Relaxed structures: PbSe

In PbSe, every Pb atom was replaced by Cd or Sn. Each began in the structure of PbSe, and the atoms and the lattice relaxed within its symmetry.

CdSe (Cmcm), unstable to distortion according to a learned potential, relaxed in r2SCAN+rVV10 (VASP):
{"group": "Cmcm", "cell": {"a": 3.884, "b": 12.942, "c": 3.94}, "sites": [["Cd", "4c", 0, 0.1592, 0.75], ["Se", "4c", 0, 0.3723, 0.75]]}

SnSe (Cmcm), held on the lattice of PbSe, relaxed in r2SCAN+rVV10 (VASP):
{"group": "Cmcm", "cell": {"a": 4.282, "b": 12.015, "c": 4.439}, "sites": [["Se", "4c", 0, 0.3556, 0.75], ["Sn", "4c", 0, 0.1315, 0.75]]}
